Relaxed structures: Ti5CN4

One point defect at a time was put into Ti5CN4: C vacancy; N vacancy (site 2 of 2); Ti vacancy (next to 4 C and 2 N). The perfect cell has 50 atoms. Its lattice was held, and the atoms relaxed.

A neutral C vacancy in Ti5CN4 (I4/mmm), 50-atom cell, relaxed in r2SCAN:
{"group": "I4/m", "cell": {"a": 6.718, "c": 21.269}, "sites": [["C", "8h", 0.1, 0.3018, 0.5], ["N", "4e", 0, 0, 0.2003], ["N", "4e", 0, 0, 0.3985], ["N", "16i", 0.0998, 0.2988, 0.1003], ["N", "16i", 0.1007, 0.3003, 0.2996], ["Ti", "2b", 0, 0, 0.5], ["Ti", "4e", 0, 0, 0.1056], ["Ti", "4e", 0, 0, 0.2981], ["Ti", "8h", 0.1062, 0.309, 0], ["Ti", "16i", 0.0993, 0.3003, 0.1995], ["Ti", "16i", 0.1004, 0.3005, 0.4011]]}

A neutral C vacancy in Ti5CN4 (I4/mmm), 50-atom cell, relaxed in PBEsol:
{"group": "I4/m", "cell": {"a": 6.672, "c": 21.121}, "sites": [["C", "8h", 0.0996, 0.3018, 0.5], ["N", "4e", 0, 0, 0.2003], ["N", "4e", 0, 0, 0.3987], ["N", "16i", 0.0998, 0.2987, 0.1001], ["N", "16i", 0.1005, 0.3002, 0.2996], ["Ti", "2b", 0, 0, 0.5], ["Ti", "4e", 0, 0, 0.1057], ["Ti", "4e", 0, 0, 0.2983], ["Ti", "8h", 0.1059, 0.3086, 0], ["Ti", "16i", 0.0997, 0.3005, 0.1995], ["Ti", "16i", 0.1007, 0.3007, 0.4008]]}

A neutral C vacancy in Ti5CN4 (I4/mmm), 50-atom cell, relaxed in r2SCAN+rVV10:
{"group": "I4/m", "cell": {"a": 6.706, "c": 21.232}, "sites": [["C", "8h", 0.0999, 0.3018, 0.5], ["N", "4e", 0, 0, 0.2002], ["N", "4e", 0, 0, 0.3985], ["N", "16i", 0.0998, 0.2988, 0.1003], ["N", "16i", 0.1006, 0.3003, 0.2996], ["Ti", "2b", 0, 0, 0.5], ["Ti", "4e", 0, 0, 0.1055], ["Ti", "4e", 0, 0, 0.2982], ["Ti", "8h", 0.106, 0.3086, 0], ["Ti", "16i", 0.0993, 0.3003, 0.1995], ["Ti", "16i", 0.1004, 0.3005, 0.401]]}

A neutral N vacancy (site 2 of 2) in Ti5CN4 (I4/mmm), 50-atom cell, relaxed in r2SCAN:
{"group": "I4", "cell": {"a": 6.718, "c": 21.269}, "sites": [["C", "2a", 0, 0, 0.0996], ["C", "8c", 0.0995, 0.2988, 0.6003], ["N", "2a", 0, 0, 0.3006], ["N", "2a", 0, 0, 0.4994], ["N", "2a", 0, 0, 0.9], ["N", "8c", 0.1003, 0.2992, 0.8], ["N", "8c", 0.1005, 0.2998, 0.3997], ["N", "8c", 0.1009, 0.3013, 0.201], ["N", "8c", 0.1009, 0.3006, 0.9988], ["Ti", "2a", 0, 0, 0.0001], ["Ti", "2a", 0, 0, 0.1995], ["Ti", "2a", 0, 0, 0.4007], ["Ti", "2a", 0, 0, 0.5947], ["Ti", "2a", 0, 0, 0.804], ["Ti", "8c", 0.0997, 0.3005, 0.8989], ["Ti", "8c", 0.1011, 0.3008, 0.1002], ["Ti", "8c", 0.1012, 0.3016, 0.3002], ["Ti", "8c", 0.1024, 0.3027, 0.5009], ["Ti", "8c", 0.1087, 0.3123, 0.7002]]}

A neutral N vacancy (site 2 of 2) in Ti5CN4 (I4/mmm), 50-atom cell, relaxed in PBEsol:
{"group": "I4", "cell": {"a": 6.672, "c": 21.121}, "sites": [["C", "2a", 0, 0, 0.0995], ["C", "8c", 0.0994, 0.2988, 0.6003], ["N", "2a", 0, 0, 0.3006], ["N", "2a", 0, 0, 0.4996], ["N", "2a", 0, 0, 0.9], ["N", "8c", 0.1003, 0.2991, 0.8], ["N", "8c", 0.1004, 0.2997, 0.3998], ["N", "8c", 0.1008, 0.3005, 0.999], ["N", "8c", 0.1011, 0.3014, 0.2008], ["Ti", "2a", 0, 0, 0.1998], ["Ti", "2a", 0, 0, 0.4006], ["Ti", "2a", 0, 0, 0.5948], ["Ti", "2a", 0, 0, 0.8044], ["Ti", "2a", 0, 0, 0.9997], ["Ti", "8c", 0.0998, 0.3006, 0.899], ["Ti", "8c", 0.1012, 0.3007, 0.1002], ["Ti", "8c", 0.1015, 0.3018, 0.3001], ["Ti", "8c", 0.1021, 0.3025, 0.5006], ["Ti", "8c", 0.1086, 0.3128, 0.7004]]}

A neutral N vacancy (site 2 of 2) in Ti5CN4 (I4/mmm), 50-atom cell, relaxed in r2SCAN+rVV10:
{"group": "I4", "cell": {"a": 6.706, "c": 21.232}, "sites": [["C", "2a", 0, 0, 0.0996], ["C", "8c", 0.0995, 0.2989, 0.6003], ["N", "2a", 0, 0, 0.3006], ["N", "2a", 0, 0, 0.4994], ["N", "2a", 0, 0, 0.9], ["N", "8c", 0.1003, 0.2992, 0.8], ["N", "8c", 0.1005, 0.2998, 0.3998], ["N", "8c", 0.1008, 0.3013, 0.201], ["N", "8c", 0.1008, 0.3005, 0.9988], ["Ti", "2a", 0, 0, 0.0001], ["Ti", "2a", 0, 0, 0.1995], ["Ti", "2a", 0, 0, 0.4006], ["Ti", "2a", 0, 0, 0.5949], ["Ti", "2a", 0, 0, 0.8038], ["Ti", "8c", 0.0996, 0.3004, 0.8989], ["Ti", "8c", 0.101, 0.3015, 0.3001], ["Ti", "8c", 0.1011, 0.3008, 0.1002], ["Ti", "8c", 0.1022, 0.3026, 0.5008], ["Ti", "8c", 0.1083, 0.3119, 0.7002]]}

A neutral Ti vacancy (next to 4 C and 2 N) in Ti5CN4 (I4/mmm), 50-atom cell, relaxed in r2SCAN:
{"group": "I4/m", "cell": {"a": 6.718, "c": 21.269}, "sites": [["C", "2b", 0, 0, 0.5], ["C", "8h", 0.1009, 0.3044, 0], ["N", "4e", 0, 0, 0.1058], ["N", "4e", 0, 0, 0.3009], ["N", "16i", 0.1001, 0.3003, 0.2005], ["N", "16i", 0.1008, 0.3, 0.3998], ["Ti", "4e", 0, 0, 0.2022], ["Ti", "4e", 0, 0, 0.4018], ["Ti", "8h", 0.1097, 0.3013, 0.5], ["Ti", "16i", 0.0957, 0.2941, 0.0964], ["Ti", "16i", 0.103, 0.302, 0.301]]}

A neutral Ti vacancy (next to 4 C and 2 N) in Ti5CN4 (I4/mmm), 50-atom cell, relaxed in PBEsol:
{"group": "I4/m", "cell": {"a": 6.672, "c": 21.121}, "sites": [["C", "2b", 0, 0, 0.5], ["C", "8h", 0.1007, 0.3026, 0], ["N", "4e", 0, 0, 0.1052], ["N", "4e", 0, 0, 0.301], ["N", "16i", 0.1001, 0.3002, 0.2005], ["N", "16i", 0.1006, 0.3001, 0.4], ["Ti", "4e", 0, 0, 0.2023], ["Ti", "4e", 0, 0, 0.4012], ["Ti", "8h", 0.1086, 0.3012, 0.5], ["Ti", "16i", 0.096, 0.2944, 0.0972], ["Ti", "16i", 0.102, 0.3015, 0.301]]}

A neutral Ti vacancy (next to 4 C and 2 N) in Ti5CN4 (I4/mmm), 50-atom cell, relaxed in r2SCAN+rVV10:
{"group": "I4/m", "cell": {"a": 6.706, "c": 21.232}, "sites": [["C", "2b", 0, 0, 0.5], ["C", "8h", 0.1008, 0.3039, 0], ["N", "4e", 0, 0, 0.1057], ["N", "4e", 0, 0, 0.3009], ["N", "16i", 0.1001, 0.3003, 0.2005], ["N", "16i", 0.1007, 0.3001, 0.3998], ["Ti", "4e", 0, 0, 0.2022], ["Ti", "4e", 0, 0, 0.4017], ["Ti", "8h", 0.1096, 0.3013, 0.5], ["Ti", "16i", 0.0958, 0.2941, 0.0965], ["Ti", "16i", 0.1028, 0.3019, 0.301]]}
